Relaxed structures: SrTiO3

Shear strain was applied to SrTiO3 between [110] and [001]. The strain is the decrease of the right angle between them, in hundredths of a radian. Indices refer to the conventional cell of the ordered crystal (I4/mcm). On the cubic axes of the simpler crystal in which Ti and Sr aren't told apart, [001] is of the type <100> and [110] is of the type <100>. Only the atoms relaxed in the strained cells.

SrTiO3 (I4/mcm), relaxed in N12 (VASP):
{"group": "I4/mcm", "cell": {"a": 5.482, "c": 7.785}, "sites": [["O", "4a", 0, 0, 0.25], ["O", "8h", 0.2297, 0.2703, 0.5], ["Sr", "4b", 0, 0.5, 0.25], ["Ti", "4c", 0, 0, 0]]}

SrTiO3 (I4/mcm), +1.2% shear strain between [110] and [001], relaxed in HSE06 (our DFT code):
{"group": "C2/m", "cell": {"a": 7.783, "b": 7.783, "c": 5.475, "beta": 134.61}, "sites": [["O", "4g", 0, 0.2388, 0], ["O", "4h", 0, 0.2417, 0.5], ["O", "4i", 0.2305, 0.5, 0.9833], ["Sr", "4i", 0.2497, 0.5, 0.4998], ["Ti", "4e", 0.25, 0.25, 0]]}

SrTiO3 (I4/mcm), +1.2% shear strain between [110] and [001], relaxed in PBEsol (our DFT code):
{"group": "C2/m", "cell": {"a": 7.76, "b": 7.76, "c": 5.471, "beta": 134.48}, "sites": [["O", "4g", 0, 0.2733, 0], ["O", "4h", 0, 0.2595, 0.5], ["O", "4i", 0.2174, 0, 0.9813], ["Sr", "4i", 0.2499, 0.5, 0.4999], ["Ti", "4e", 0.25, 0.25, 0]]}

SrTiO3 (I4/mcm), +1.2% shear strain between [110] and [001], relaxed in r2SCAN (our DFT code):
{"group": "C2/m", "cell": {"a": 7.804, "b": 7.804, "c": 5.493, "beta": 134.57}, "sites": [["O", "4g", 0, 0.2652, 0], ["O", "4h", 0, 0.2592, 0.5], ["O", "4i", 0.2257, 0, 0.9817], ["Sr", "4i", 0.2499, 0, 0.5], ["Ti", "4e", 0.25, 0.25, 0]]}

SrTiO3 (I4/mcm), +1.2% shear strain between [110] and [001], relaxed in r2SCAN+rVV10 (our DFT code):
{"group": "C2/m", "cell": {"a": 7.782, "b": 7.782, "c": 5.48, "beta": 134.55}, "sites": [["O", "4g", 0, 0.2328, 0], ["O", "4h", 0, 0.2397, 0.5], ["O", "4i", 0.2226, 0.5, 0.9795], ["Sr", "4i", 0.2499, 0.5, 0.5], ["Ti", "4e", 0.25, 0.25, 0]]}

SrTiO3 (I4/mcm), +2.4% shear strain between [110] and [001], relaxed in HSE06 (our DFT code):
{"group": "C2/m", "cell": {"a": 7.784, "b": 7.783, "c": 5.442, "beta": 134.27}, "sites": [["O", "4g", 0, 0.2616, 0], ["O", "4h", 0, 0.2601, 0.5], ["O", "4i", 0.2281, 0, 0.9797], ["Sr", "4i", 0.2494, 0, 0.4994], ["Ti", "4e", 0.25, 0.25, 0]]}

SrTiO3 (I4/mcm), +3.6% shear strain between [110] and [001], relaxed in HSE06 (our DFT code):
{"group": "C2/m", "cell": {"a": 7.784, "b": 7.783, "c": 5.409, "beta": 133.92}, "sites": [["O", "4g", 0, 0.2624, 0], ["O", "4h", 0, 0.2613, 0.5], ["O", "4i", 0.226, 0, 0.9771], ["Sr", "4i", 0.2489, 0, 0.499], ["Ti", "4e", 0.25, 0.25, 0]]}
